Crystal record: LaNbSe4 (C2/c)

LaNbSe4 was built from LaNbO4 (C2/c) by replacing O by Se.

r2SCAN: meta-GGA DFT (VASP), gave the structure
HSEsol: hybrid DFT (VASP), at the r2SCAN geometry
PBEsol: plane-wave DFT (VASP), relaxed for itself
SevenNet-0: machine-learned potential, relaxed for itself

Computing times, on virtual CPUs of a shared Intel Xeon server
Method | k-points | One run
r2SCAN (VASP) | 5×5×6 | not given
r2SCAN (GPAW) | 5×5×6 | 1.7 h on 8 CPUs
PBEsol (VASP) | 5×5×6 | not given
HSEsol (VASP) | 3×3×4 | not given
SevenNet-0 | n/a | under 1 s on 1 CPU
One run is the wall time to compute the 12-atom cell from scratch, at fixed geometry with those k-points, plus any analysis of its bands, orbitals and charges, which differs between methods.

The density of states is a broadened average over interpolated bands, and can be 20% or more from the value at the Fermi level itself.

Property | Method and value
Band gap (eV) | r2SCAN gives 0.28, HSEsol gives 0.48, PBEsol gives 0.00
Formation energy (eV/atom) | r2SCAN gives −1.391, PBEsol gives −1.160, SevenNet-0 gives −1.185
Volume per atom (Å³) | r2SCAN gives 26.88, PBEsol gives 25.70, SevenNet-0 gives 27.37
Bulk modulus (GPa) | SevenNet-0 gives 47
Density of states within 0.4 eV of E_F (states/eV per atom) | PBEsol gives 0.17

At 0 K, SevenNet-0 finds no imaginary vibration in a supercell of 24 atoms.

The crystal is monoclinic (C2/c). Its primitive cell in POSCAR format:
LaNbSe4
1.0
4.2194 -7.2338 0.0557
4.2194 7.2338 0.0557
-3.8845 0 5.2321
Se Nb La
8 2 2
Direct
0.7938 0.724 0.2734
0.276 0.2062 0.2266
0.2062 0.276 0.7266
0.724 0.7938 0.7734
0.0813 0.6669 0.876
0.3331 0.9187 0.624
0.9187 0.3331 0.124
0.6669 0.0813 0.376
0.0842 0.9158 0.75
0.9158 0.0842 0.25
0.6285 0.3715 0.75
0.3715 0.6285 0.25